Computed properties of RuWCN (I41md)

This crystal was modelled from TiWCN (I41md; itself made from TiNbN2 by substitution) by replacing Ti by Ru.

Structure relaxed by r2SCAN in our DFT code. Relaxed separately: the hybrid HSE06 (our DFT code), PBEsol (our DFT code) and the machine-learned potential PET-OMat-S.

Computing times, on virtual CPUs of a shared AMD EPYC server
Method | k-points | One run
r2SCAN (our DFT code) | 11×11×11 | 64 s on 1 CPU
r2SCAN (VASP) | 11×11×11 | not given
PBEsol (our DFT code) | 11×11×11 | 61 s on 1 CPU
r2SCAN+SOC (our DFT code) | 11×11×11 | 68 s on 2 CPUs
HSE06 (our DFT code) | 9×9×9 | 44 s on 8 CPUs
PET-OMat-S | n/a | under 1 s on 1 CPU
PBEsol+DMFT (w2dynamics) | 12×12×12 | not given
One run is the wall time to compute the 8-atom cell from scratch, at fixed geometry with those k-points, plus any analysis of its bands, orbitals and charges, which differs between methods. DMFT's k-points and times are for primitive cells, which can have fewer atoms, and one run covers its bands and all the iterations of its loop.

A machine-learned potential finds that this structure, once disturbed, distorts and gains at least 88 meV per atom. The formation energy's elemental references include diamond-cubic C. HSE06 tends to make a metal's bands too wide and its moments too large, so a GGA is often nearer to measurement. The density of states is a broadened average over interpolated bands, and can be 20% or more from the value at the Fermi level itself.

The crystal is tetragonal (I41md). Its primitive cell in POSCAR format:
RuWCN
1.0
-2.0755 2.0755 4.9544
2.0755 -2.0755 4.9544
2.0755 2.0755 -4.9544
C N Ru W
2 2 2 2
Direct
0.4978 0.4978 0
0.2478 0.7478 0.5
0.7982 0.2982 0.5
0.0482 0.0482 0
0.7029 0.7029 0
0.4529 0.9529 0.5
0.0011 0.5011 0.5
0.2511 0.2511 0

At 0 K, PBEsol finds it unstable, with imaginary vibration at the zone centre (down to 157i cm⁻¹). In r2SCAN it is unstable against its elements.

Property | r2SCAN | HSE06 | PBEsol | PET-OMat-S
Formation energy (eV/atom) | 0.320 | 0.417 | 0.288 | 0.308
Volume per atom (Å³) | 10.67 | 10.49 | 10.50 | 10.80
Density of states at E_F (states/eV per atom) | 0.55 | 0.33 | 0.63 | n/a
Highest phonon at Γ (cm⁻¹) | n/a | 638 | 651 | 628

It has no band gap in r2SCAN, and the states at the Fermi level are mainly Ru d and W d. It has none in HSE06 either. VdW-DF2 in the program VASP disagrees on the volume per atom, giving 11.63 Å³. Dynamical mean-field theory (PBEsol+DMFT in w2dynamics; U = 4.8 eV and J = 0.62 eV on Ru d; a static U of 6 eV on N p) describes the paramagnet at 600 K. Such results depend on U and J, and some true Mott insulators stay metals. The paramagnet is a Fermi liquid. It has a mass enhancement of 1.1 and no large unscreened d moment.